Relaxed structures: Y2Co2Ga

In Y2Co2Ga, one Ga atom in 6 was replaced by Ge, Hg or Pb. All runs used one cell of 30 atoms, in which the atoms and the lattice relaxed.

Y2Co2Ga (C2/m), spin-polarized, relaxed in PBEsol:
{"group": "C2/m", "cell": {"a": 3.702, "b": 12.845, "c": 3.847, "beta": 90.02}, "sites": [["Co", "4h", 0, 0.2996, 0.5], ["Ga", "2d", 0, 0.5, 0.5], ["Y", "4g", 0, 0.1326, 0]]}

Ge substituting for Ga in Y2Co2Ga (C2/m), 1 in 6, spin-polarized, relaxed in PBEsol:
{"group": "C2/m", "cell": {"a": 11.099, "b": 12.86, "c": 8.52, "beta": 115.73}, "sites": [["Co", "4g", 0, 0.1994, 0], ["Co", "4h", 0, 0.2992, 0.5], ["Co", "8j", 0.1666, 0.1998, 0.4998], ["Co", "8j", 0.167, 0.3006, 0], ["Ga", "2d", 0, 0.5, 0.5], ["Ga", "4i", 0.162, 0.5, 0.0011], ["Ga", "4i", 0.168, 0, 0.5038], ["Ge", "2a", 0, 0, 0], ["Y", "8j", 0.0832, 0.3667, 0.2501], ["Y", "8j", 0.0834, 0.1318, 0.7515], ["Y", "8j", 0.2492, 0.1317, 0.2485]]}

Hg substituting for Ga in Y2Co2Ga (C2/m), 1 in 6, spin-polarized, relaxed in PBEsol:
{"group": "C2/m", "cell": {"a": 11.135, "b": 12.934, "c": 8.545, "beta": 115.74}, "sites": [["Co", "4g", 0, 0.2101, 0], ["Co", "4h", 0, 0.3002, 0.5], ["Co", "8j", 0.1664, 0.1999, 0.499], ["Co", "8j", 0.1686, 0.3017, 0.9999], ["Ga", "2d", 0, 0.5, 0.5], ["Ga", "4i", 0.1657, 0, 0.4993], ["Ga", "4i", 0.1667, 0.5, 0.9996], ["Hg", "2a", 0, 0, 0], ["Y", "8j", 0.0835, 0.1339, 0.7481], ["Y", "8j", 0.084, 0.3682, 0.2514], ["Y", "8j", 0.2487, 0.3662, 0.7481]]}

Pb substituting for Ga in Y2Co2Ga (C2/m), 1 in 6, spin-polarized, relaxed in PBEsol:
{"group": "C2/m", "cell": {"a": 11.15, "b": 13.055, "c": 8.538, "beta": 115.79}, "sites": [["Co", "4g", 0, 0.2112, 0], ["Co", "4h", 0, 0.3003, 0.5], ["Co", "8j", 0.1662, 0.1997, 0.4979], ["Co", "8j", 0.1689, 0.3021, 0.9997], ["Ga", "2d", 0, 0.5, 0.5], ["Ga", "4i", 0.1654, 0.5, 0.0007], ["Ga", "4i", 0.1662, 0, 0.4998], ["Pb", "2a", 0, 0, 0], ["Y", "8j", 0.0842, 0.3681, 0.2516], ["Y", "8j", 0.0844, 0.1347, 0.7463], ["Y", "8j", 0.2468, 0.3655, 0.7465]]}
